Crystal record: Ti2Zr2MoC5 (R3m)

The starting structure is that of Zr4MoC5 (R-3m), with 1/2 of the Zr replaced by Ti in one ordered arrangement.

PBEsol: plane-wave DFT (Quantum ESPRESSO), gave the structure
MACE-MPA-0: machine-learned potential, relaxed for itself

Computing times, on virtual CPUs of a shared server
Method | k-points | One run
PBEsol (Quantum ESPRESSO) | 11×11×11 | 6.3 min on 8 CPUs
r2SCAN (VASP) | 11×11×11 | not given
MACE-MPA-0 | n/a | under 1 s on 1 CPU
One run is the wall time to compute the 10-atom cell from scratch, at fixed geometry with those k-points, plus any analysis of its bands, orbitals and charges, which differs between methods.

The density of states is a broadened average over interpolated bands, and can be 20% or more from the value at the Fermi level itself. The formation energy's elemental references include diamond-cubic C.

data_Ti2Zr2MoC5
_symmetry_space_group_name_H-M 'R3m'
_symmetry_Int_Tables_number 160
_cell_length_a 3.146
_cell_length_b 3.146
_cell_length_c 38.583
_cell_angle_alpha 90
_cell_angle_beta 90
_cell_angle_gamma 120
loop_
_atom_site_label
_atom_site_fract_x
_atom_site_fract_y
_atom_site_fract_z
C1 0 0 0.4037
C2 0 0 0.9982
C3 0 0 0.6016
C4 0 0 0.7999
C5 0 0 0.1963
Ti1 0 0 0.3002
Ti2 0 0 0.1017
Zr1 0 0 0.8996
Zr2 0 0 0.7008
Mo1 0 0 0.4981

Formation energy (eV/atom): PBEsol gives −0.722, MACE-MPA-0 gives −0.649
Volume per atom (Å³): PBEsol gives 11.02, MACE-MPA-0 gives 11.44
Bulk modulus (GPa): MACE-MPA-0 gives 256
Density of states at E_F (states/eV per atom): PBEsol gives 0.26

It has no band gap in PBEsol, and the states at the Fermi level are mainly C p and Mo d.

At 0 K, MACE-MPA-0 finds it unstable, with imaginary vibration in a supercell of 40 atoms (down to 51i cm⁻¹).